Relaxed structures: TiTa2NbRu4

Hydrostatic pressure was applied to TiTa2NbRu4. The atoms and the lattice relaxed at each pressure.

TiTa2NbRu4 (Cmmm), at 4 GPa, relaxed in PBE (VASP):
{"group": "Cmmm", "cell": {"a": 6.576, "b": 8.656, "c": 4.326}, "sites": [["Nb", "2c", 0, 0.5, 0.5], ["Ru", "4f", 0.25, 0.25, 0.5], ["Ru", "4g", 0.2283, 0, 0], ["Ta", "4i", 0, 0.2623, 0], ["Ti", "2d", 0, 0, 0.5]]}

TiTa2NbRu4 (Cmmm), at 8 GPa, relaxed in PBE (VASP):
{"group": "Cmmm", "cell": {"a": 6.54, "b": 8.615, "c": 4.305}, "sites": [["Nb", "2c", 0, 0.5, 0.5], ["Ru", "4f", 0.25, 0.25, 0.5], ["Ru", "4g", 0.2281, 0, 0], ["Ta", "4i", 0, 0.2624, 0], ["Ti", "2d", 0, 0, 0.5]]}

TiTa2NbRu4 (Cmmm), at 16 GPa, relaxed in PBE (VASP):
{"group": "Cmmm", "cell": {"a": 6.476, "b": 8.539, "c": 4.267}, "sites": [["Nb", "2c", 0, 0.5, 0.5], ["Ru", "4f", 0.25, 0.25, 0.5], ["Ru", "4g", 0.2279, 0, 0], ["Ta", "4i", 0, 0.2628, 0], ["Ti", "2d", 0, 0, 0.5]]}
